Relaxed structures: Te

In pure Te, every Te atom was replaced by S or Se. Each began in the structure of Te, and the atoms and the lattice relaxed within its symmetry.

Se (Pmma), unstable to distortion according to a learned potential, relaxed in PBEsol (VASP):
{"group": "Pmma", "cell": {"a": 7.888, "b": 2.769, "c": 4.039}, "sites": [["Se", "2b", 0, 0.5, 0], ["Se", "2f", 0.25, 0.5, 0.4392]]}
